Relaxed structures: BaPtSb

In BaPtSb, one Sb atom in 8 was replaced by Pb or Bi. All runs used one cell of 24 atoms, in which the atoms and the lattice relaxed.

Pb substituting for Sb in BaPtSb (P-6m2), 1 in 8, relaxed in PBEsol (VASP):
{"group": "P-6m2", "cell": {"a": 9.128, "c": 9.702}, "sites": [["Ba", "2i", "2/3", "1/3", 0.2508], ["Ba", "6n", 0.1692, 0.3384, 0.2514], ["Pb", "1a", 0, 0, 0], ["Pt", "1c", "1/3", "2/3", 0], ["Pt", "1d", "1/3", "2/3", 0.5], ["Pt", "3j", 0.3413, 0.1707, 0], ["Pt", "3k", 0.3322, 0.1661, 0.5], ["Sb", "1b", 0, 0, 0.5], ["Sb", "3j", 0.0024, 0.5012, 0], ["Sb", "3k", 0.5006, 0.0011, 0.5]]}

Bi substituting for Sb in BaPtSb (P-6m2), 1 in 8, relaxed in PBEsol (VASP):
{"group": "P-6m2", "cell": {"a": 9.115, "c": 9.753}, "sites": [["Ba", "2i", "2/3", "1/3", 0.249], ["Ba", "6n", 0.1672, 0.3344, 0.2518], ["Bi", "1a", 0, 0, 0], ["Pt", "1c", "1/3", "2/3", 0], ["Pt", "1d", "1/3", "2/3", 0.5], ["Pt", "3j", 0.3444, 0.1722, 0], ["Pt", "3k", 0.3332, 0.1666, 0.5], ["Sb", "1b", 0, 0, 0.5], ["Sb", "3j", 0.0033, 0.5016, 0], ["Sb", "3k", 0.5003, 0.0005, 0.5]]}
